Relaxed structures: HfWC

The amount of Nb in HfWC was varied, by putting it in place of one W atom in cells of 27 and 18 atoms. In each cell the atoms and the lattice relaxed.

HfWC (P31m), relaxed in PBEsol:
{"group": "P31m", "cell": {"a": 5.367, "c": 4.95}, "sites": [["C", "1a", 0, 0, 0.9773], ["C", "2b", "1/3", "2/3", 0.5184], ["Hf", "3c", 0, 0.6646, 0.2453], ["W", "3c", 0, 0.3382, 0.75]]}

HfWC (P31m), relaxed in HSE06:
{"group": "P31m", "cell": {"a": 5.39, "c": 4.963}, "sites": [["C", "1a", 0, 0, 0.9775], ["C", "2b", "1/3", "2/3", 0.5185], ["Hf", "3c", 0, 0.6651, 0.2447], ["W", "3c", 0, 0.3399, 0.7505]]}

Nb substituting for W in HfWC (P31m), 11.1% Nb, relaxed in r2SCAN:
27
Lattice="5.4276 -0.0114 4.9789 -2.705 4.6851 4.9587 -2.7039 -4.7062 4.9789" pbc="T T T"
Nb -0.917 1.589 3.732
W -0.919 -1.61 3.75
W 1.854 -0.009 3.75
C 0.024 -0.041 4.879
Hf -1.788 -3.121 6.178
Hf 0.931 -1.613 6.194
Hf -1.806 0.003 6.19
Hf 3.597 -0.012 6.178
Hf 0.9 1.565 6.19
Hf -1.824 3.16 6.243
C -2.677 -1.552 7.536
C 2.683 1.542 7.536
C 0.014 -3.161 7.555
C 2.731 -1.593 7.555
C -2.699 1.55 7.556
C 0.007 3.113 7.556
W 1.806 -3.128 8.705
W -0.886 -1.605 8.684
W -3.573 -0.009 8.696
W 1.833 -0.035 8.684
W -0.907 1.572 8.708
W 1.794 3.089 8.696
C 0.016 -0.028 9.83
Hf -1.807 -0.037 11.146
Hf 0.935 1.546 11.146
Hf 0.924 -1.601 11.164
C 0.017 -0.03 14.795

Nb substituting for W in HfWC (P31m), 11.1% Nb, relaxed in PBEsol:
27
Lattice="5.3886 -0.0106 4.9635 -2.6858 4.6519 4.9443 -2.6851 -4.6719 4.9635" pbc="T T T"
W -0.91 -1.594 3.734
W 1.835 -0.008 3.734
Nb -0.909 1.575 3.719
C 0.023 -0.04 4.866
Hf -1.776 -3.097 6.163
Hf 0.924 -1.601 6.178
Hf -1.793 0.002 6.174
Hf 3.57 -0.01 6.163
Hf 0.894 1.554 6.174
Hf -1.81 3.136 6.225
C 0.012 -3.137 7.531
C 2.711 -1.579 7.531
C -2.661 -1.543 7.513
C -2.68 1.54 7.532
C 2.667 1.533 7.513
C 0.006 3.091 7.532
W 1.795 -3.108 8.674
W -0.88 -1.588 8.654
W -3.552 -0.009 8.666
W 1.815 -0.032 8.654
W -0.898 1.556 8.675
W 1.784 3.072 8.666
C 0.015 -0.026 9.803
Hf 0.917 -1.589 11.134
Hf -1.795 -0.035 11.118
Hf 0.928 1.536 11.118
C 0.016 -0.027 14.754

Nb substituting for W in HfWC (P31m), 11.1% Nb, relaxed in HSE06:
27
Lattice="5.4136 -0.0094 4.9745 -2.6977 4.6725 4.9558 -2.6987 -4.693 4.9745" pbc="T T T"
W -0.919 -1.604 3.744
W 1.849 -0.006 3.744
Nb -0.917 1.588 3.725
C 0.02 -0.035 4.871
Hf -1.785 -3.112 6.171
Hf 0.927 -1.606 6.186
Hf -1.802 0.004 6.188
Hf 3.588 -0.01 6.171
Hf 0.897 1.563 6.188
Hf -1.822 3.156 6.244
C 0.013 -3.151 7.548
C -2.671 -1.55 7.534
C 2.722 -1.586 7.548
C 2.678 1.538 7.534
C -2.692 1.547 7.553
C 0.006 3.105 7.553
W 1.797 -3.113 8.693
W -0.887 -1.606 8.677
W -3.562 -0.009 8.688
W 1.834 -0.035 8.677
W -0.908 1.572 8.702
W 1.789 3.08 8.688
C 0.017 -0.029 9.824
Hf -1.8 -0.036 11.138
Hf 0.931 1.541 11.138
Hf 0.921 -1.596 11.157
C 0.016 -0.027 14.781

Nb substituting for W in HfWC (P31m), 16.7% Nb, relaxed in r2SCAN:
18
Lattice="5.4278 -0.0007 0.0101 -2.7145 4.7017 -0.0202 0.0187 -0.0323 9.9603" pbc="T T T"
Hf 3.59 0.025 1.204
Hf 0.896 1.604 1.194
Hf -1.816 3.145 1.218
C 2.683 1.563 2.564
C 0.019 3.159 2.554
W 1.838 -0.009 3.725
Nb -0.916 1.586 3.733
W 1.802 3.104 3.715
C -2.684 4.648 4.879
Hf 0.937 1.537 6.197
Hf -1.792 3.103 6.238
Hf 0.914 4.658 6.187
C 2.733 1.521 7.575
C 0.03 3.094 7.565
W -0.9 1.559 8.711
W 1.817 3.072 8.713
W -0.856 4.664 8.703
C 0.018 -0.031 9.828

Nb substituting for W in HfWC (P31m), 16.7% Nb, relaxed in PBEsol:
18
Lattice="5.389 -0.0011 0.0099 -2.6955 4.6687 -0.0198 0.0182 -0.0315 9.9274" pbc="T T T"
Hf 3.565 0.024 1.203
Hf 0.891 1.592 1.193
Hf -1.802 3.121 1.216
C 0.016 3.135 2.546
C 2.666 1.553 2.556
W 1.822 -0.006 3.71
Nb -0.908 1.573 3.719
W 1.788 3.087 3.7
C -2.666 4.619 4.862
Hf 0.931 1.527 6.181
Hf -1.779 3.081 6.216
Hf 0.906 4.625 6.172
C 2.714 1.51 7.548
C 0.029 3.072 7.538
W -0.892 1.545 8.679
W 1.806 3.054 8.681
W -0.855 4.631 8.671
C 0.017 -0.03 9.801

Nb substituting for W in HfWC (P31m), 16.7% Nb, relaxed in HSE06:
18
Lattice="5.414 0 0.0097 -2.707 4.6886 -0.0195 0.018 -0.0311 9.9558" pbc="T T T"
Hf 3.582 0.024 1.205
Hf 0.895 1.598 1.195
Hf -1.811 3.136 1.219
C 2.68 1.557 2.568
C 0.018 3.146 2.558
W 1.835 -0.009 3.72
Nb -0.915 1.584 3.726
W 1.797 3.095 3.711
C -2.678 4.639 4.877
Hf 0.933 1.535 6.195
Hf -1.788 3.097 6.238
Hf 0.912 4.648 6.185
C 2.725 1.519 7.572
C 0.029 3.088 7.562
W -0.9 1.559 8.706
W 1.81 3.062 8.709
W -0.85 4.653 8.699
C 0.017 -0.029 9.822
